Relaxed structures: FeAl2

Films of FeAl2 with (110) faces were cut to different thicknesses. Each has the bulk's composition, and bare surfaces. The in-plane lattice was held at the bulk's, and all atoms relaxed.

The (110) surface of FeAl2 (I4/mmm), 4.2 Å film, relaxed in PBEsol (VASP) (doubtful):
6
Lattice="4.2013 0 0 -2.1007 4.2382 0 0 0 15.101" pbc="T T F"
Al 0 1.361 6.34
Al 2.101 2.877 6.34
Fe 2.101 0 6.73
Fe 0 0 8.371
Al 2.101 1.361 8.761
Al 0 2.877 8.761

The (110) surface of FeAl2 (I4/mmm), 6.3 Å film, relaxed in PBEsol (VASP) (doubtful):
9
Lattice="4.2013 0 0 -2.1007 4.2382 0 0 0 17.202" pbc="T T F"
Al 0 1.319 6.443
Al 2.101 2.919 6.443
Fe 2.101 0 6.566
Fe 0 0 8.601
Al 2.101 1.293 8.601
Al 0 2.946 8.601
Fe 2.101 0 10.636
Al 0 1.319 10.759
Al 2.101 2.919 10.759

The (110) surface of FeAl2 (I4/mmm), 8.4 Å film, relaxed in PBEsol (VASP) (doubtful):
12
Lattice="4.2013 0 0 -2.1007 4.2382 0 0 0 19.3029" pbc="T T F"
Al 0 1.322 6.447
Al 2.101 2.916 6.447
Fe 2.101 0 6.563
Fe 0 0 8.608
Al 2.101 1.286 8.605
Al 0 2.952 8.605
Fe 2.101 0 10.695
Al 0 1.286 10.698
Al 2.101 2.952 10.698
Fe 0 0 12.74
Al 2.101 1.322 12.856
Al 0 2.916 12.856
